Relaxed structures: SnC

One point defect at a time was put into SnC: C vacancy (site 1 of 2); C vacancy (site 2 of 2); Sn vacancy (site 1 of 2). The perfect cell has 32 atoms. Its lattice was held, and the atoms relaxed.

A neutral C vacancy (site 1 of 2) in SnC (P63mc), 32-atom cell, relaxed in PBEsol:
{"group": "P3m1", "cell": {"a": 7.112, "c": 11.628}, "sites": [["C", "1b", "1/3", "2/3", 0.2487], ["C", "1c", "2/3", "1/3", 0.001], ["C", "1c", "2/3", "1/3", 0.5], ["C", "3d", 0.1656, 0.3312, 0.9986], ["C", "3d", 0.166, 0.332, 0.502], ["C", "3d", 0.333, 0.1665, 0.25], ["C", "3d", 0.5004, 0.0008, 0.7501], ["Sn", "1a", 0, 0, 0.9286], ["Sn", "1b", "1/3", "2/3", 0.4398], ["Sn", "1c", "2/3", "1/3", 0.1882], ["Sn", "1c", "2/3", "1/3", 0.6873], ["Sn", "3d", 0.1636, 0.3272, 0.6914], ["Sn", "3d", 0.166, 0.332, 0.187], ["Sn", "3d", 0.3332, 0.1666, 0.4382], ["Sn", "3d", 0.5003, 0.0005, 0.9375]]}

A neutral C vacancy (site 2 of 2) in SnC (P63mc), 32-atom cell, relaxed in PBEsol:
{"group": "P3m1", "cell": {"a": 7.112, "c": 11.628}, "sites": [["C", "1a", 0, 0, 0.2501], ["C", "1b", "1/3", "2/3", 0.0005], ["C", "1c", "2/3", "1/3", 0.75], ["C", "3d", 0.0005, 0.5002, 0.2518], ["C", "3d", 0.1677, 0.3353, 0.7478], ["C", "3d", 0.3326, 0.1663, 0.5007], ["C", "3d", 0.3329, 0.1665, 0.0001], ["Sn", "1a", 0, 0, 0.4379], ["Sn", "1b", "1/3", "2/3", 0.1879], ["Sn", "1b", "1/3", "2/3", 0.6777], ["Sn", "1c", "2/3", "1/3", 0.9379], ["Sn", "3d", 0.0054, 0.5027, 0.4416], ["Sn", "3d", 0.1672, 0.3344, 0.9368], ["Sn", "3d", 0.3334, 0.1667, 0.1889], ["Sn", "3d", 0.3336, 0.1668, 0.6875]]}
